Relaxed structures: Pt2Ag3

In Pt2Ag3, every Pt atom was replaced by Co, Ni or Pd. Each began in the structure of Pt2Ag3, and the atoms and the lattice relaxed within its symmetry.

Pt2Ag3 (R-3m), relaxed in r2SCAN+rVV10:
{"group": "R-3m", "cell": {"a": 2.79, "c": 35.457}, "sites": [["Ag", "3a", 0, 0, 0], ["Ag", "6c", 0, 0, 0.2002], ["Pt", "6c", 0, 0, 0.3998]]}

Pt2Ag3 (R-3m), relaxed in HSE06:
{"group": "R-3m", "cell": {"a": 2.802, "c": 35.886}, "sites": [["Ag", "3a", 0, 0, 0], ["Ag", "6c", 0, 0, 0.2005], ["Pt", "6c", 0, 0, 0.3996]]}

Pt2Ag3 (R-3m), relaxed in HISS:
{"group": "R-3m", "cell": {"a": 2.796, "c": 35.879}, "sites": [["Ag", "3a", 0, 0, 0], ["Ag", "6c", 0, 0, 0.2005], ["Pt", "6c", 0, 0, 0.3996]]}

Co2Ag3 (R-3m), spin-polarized, unstable to distortion according to a learned potential, relaxed in r2SCAN+rVV10:
{"group": "R-3m", "cell": {"a": 2.721, "c": 34.481}, "sites": [["Ag", "3a", 0, 0, 0], ["Ag", "6c", 0, 0, 0.2028], ["Co", "6c", 0, 0, 0.3988]]}

Co2Ag3 (R-3m), spin-polarized, unstable to distortion according to a learned potential, relaxed in HSE06 (doubtful: it relaxed to a cell whose proportions differ from the given one's by over 8%):
{"group": "R-3m", "cell": {"a": 2.872, "c": 33.682}, "sites": [["Ag", "3a", 0, 0, 0], ["Ag", "6c", 0, 0, 0.2027], ["Co", "6c", 0, 0, 0.3987]]}

Co2Ag3 (R-3m), spin-polarized, unstable to distortion according to a learned potential, relaxed in HISS (doubtful: it relaxed to a cell whose proportions differ from the given one's by over 8%):
{"group": "R-3m", "cell": {"a": 2.881, "c": 33.734}, "sites": [["Ag", "3a", 0, 0, 0], ["Ag", "6c", 0, 0, 0.2025], ["Co", "6c", 0, 0, 0.3987]]}

Ni2Ag3 (R-3m), spin-polarized, relaxed in r2SCAN+rVV10:
{"group": "R-3m", "cell": {"a": 2.744, "c": 33.128}, "sites": [["Ag", "3a", 0, 0, 0], ["Ag", "6c", 0, 0, 0.2036], ["Ni", "6c", 0, 0, 0.3982]]}

Ni2Ag3 (R-3m), spin-polarized, relaxed in HSE06 (doubtful):
{"group": "R-3m", "cell": {"a": 2.801, "c": 34.097}, "sites": [["Ag", "3a", 0, 0, 0], ["Ag", "6c", 0, 0, 0.2031], ["Ni", "6c", 0, 0, 0.3985]]}

Ni2Ag3 (R-3m), spin-polarized, relaxed in HISS (doubtful):
{"group": "R-3m", "cell": {"a": 2.801, "c": 34.187}, "sites": [["Ag", "3a", 0, 0, 0], ["Ag", "6c", 0, 0, 0.203], ["Ni", "6c", 0, 0, 0.3985]]}

Pd2Ag3 (R-3m), relaxed in r2SCAN+rVV10:
{"group": "R-3m", "cell": {"a": 2.824, "c": 34.566}, "sites": [["Ag", "3a", 0, 0, 0], ["Ag", "6c", 0, 0, 0.201], ["Pd", "6c", 0, 0, 0.3996]]}

Pd2Ag3 (R-3m), relaxed in HSE06:
{"group": "R-3m", "cell": {"a": 2.86, "c": 34.793}, "sites": [["Ag", "3a", 0, 0, 0], ["Ag", "6c", 0, 0, 0.2012], ["Pd", "6c", 0, 0, 0.3994]]}

Pd2Ag3 (R-3m), relaxed in HISS:
{"group": "R-3m", "cell": {"a": 2.864, "c": 34.737}, "sites": [["Ag", "3a", 0, 0, 0], ["Ag", "6c", 0, 0, 0.2012], ["Pd", "6c", 0, 0, 0.3994]]}

Ni2Ag3 (R-3m), held on the lattice of Pt2Ag3, spin-polarized, relaxed in r2SCAN:
{"group": "R-3m", "cell": {"a": 2.803, "c": 35.693}, "sites": [["Ag", "3a", 0, 0, 0], ["Ag", "6c", 0, 0, 0.2047], ["Ni", "6c", 0, 0, 0.3977]]}

Ni2Ag3 (R-3m), held on the lattice of Pt2Ag3, spin-polarized, relaxed in PBEsol:
{"group": "R-3m", "cell": {"a": 2.783, "c": 35.256}, "sites": [["Ag", "3a", 0, 0, 0], ["Ag", "6c", 0, 0, 0.2052], ["Ni", "6c", 0, 0, 0.3976]]}

Ni2Ag3 (R-3m), held on the lattice of Pt2Ag3, spin-polarized, relaxed in r2SCAN+rVV10:
{"group": "R-3m", "cell": {"a": 2.79, "c": 35.457}, "sites": [["Ag", "3a", 0, 0, 0], ["Ag", "6c", 0, 0, 0.2044], ["Ni", "6c", 0, 0, 0.3979]]}

Ni2Ag3 (R-3m), held on the lattice of Pt2Ag3, spin-polarized, relaxed in HSE06:
{"group": "R-3m", "cell": {"a": 2.802, "c": 35.886}, "sites": [["Ag", "3a", 0, 0, 0], ["Ag", "6c", 0, 0, 0.2035], ["Ni", "6c", 0, 0, 0.398]]}

Ni2Ag3 (R-3m), held on the lattice of Pt2Ag3, spin-polarized, relaxed in HISS:
{"group": "R-3m", "cell": {"a": 2.796, "c": 35.879}, "sites": [["Ag", "3a", 0, 0, 0], ["Ag", "6c", 0, 0, 0.2034], ["Ni", "6c", 0, 0, 0.3981]]}
